Computed properties of CsRb3Tl2Cl10 (Pmm2)

CsRb3Tl2Cl10 was derived from Cs2TlCl5 (I4mm) by replacing 75% of the Cs by Rb in an ordered pattern.

How was it computed?
HSE06: hybrid DFT (VASP), gave the structure
r2SCAN: meta-GGA DFT (VASP), relaxed for itself
PET-MAD-S 1.6: machine-learned potential, relaxed for itself
TASK: meta-GGA DFT (VASP), at the HSE06 geometry

Computing times, on virtual CPUs of a shared Intel Xeon server
Method | k-points | One run
HSE06 (VASP) | 2×2×2 | 7.1 min on 8 CPUs
r2SCAN (VASP) | 3×3×3 | 4.7 min on 2 CPUs
TASK (VASP) | 3×3×3 | 8.5 min on 1 CPU
PET-MAD-S 1.6 | n/a | under 1 s on 1 CPU
One run is the wall time to compute the 16-atom cell from scratch, at fixed geometry with those k-points, plus any analysis of its bands, orbitals and charges, which differs between methods. Semilocal runs correct the energies, forces and stresses of HSE06 (VASP) for a coarse k-mesh, and a single run's time leaves them out.

A machine-learned potential finds that this structure, once disturbed, distorts and gains at least 13 meV per atom. Spin-orbit coupling is left out of the properties listed below, though the crystal holds Tl. TASK is a meta-GGA for band gaps, whose exchange depends strongly on the kinetic energy density, with LDA correlation. The HSE06 k-mesh is coarse, which can put its gap about 0.05 eV off.

What does the calculation predict?
Method | Band gap (eV) | Formation energy (eV/atom) | Volume per atom (Å³) | Harmonic-mean electron mass (m_e)
HSE06 | 3.46 | −1.435 | 36.50 | n/a
r2SCAN | 2.45 | −1.579 | 34.90 | 0.648
PET-MAD-S 1.6 | n/a | −1.614 | 34.51 | n/a
TASK | 3.15 | n/a | n/a | 1.009

In HSE06 the gap is indirect; the valence edge is mainly Cl p; the conduction edge is mainly Tl s and Cl p.

What is known of its stability?
At 0 K, PET-MAD-S 1.6 finds a vibration that is very soft or unstable.

Where are the atoms?
Orthorhombic, Pmm2 (No. 25), with a = 7.805 Å, b = 7.816 Å, c = 9.575 Å
Cl 1a (0, 0, 0.960), 1d (1/2, 1/2, 0.451), 4i (0.225, 0.226, 0.270), 4i (0.273, 0.276, 0.759)
Cs 1c (1/2, 0, 0.002)
Rb 1b (0, 1/2, 0.493), 1b (0, 1/2, 0.987), 1c (1/2, 0, 0.496)
Tl 1a (0, 0, 0.216), 1d (1/2, 1/2, 0.706)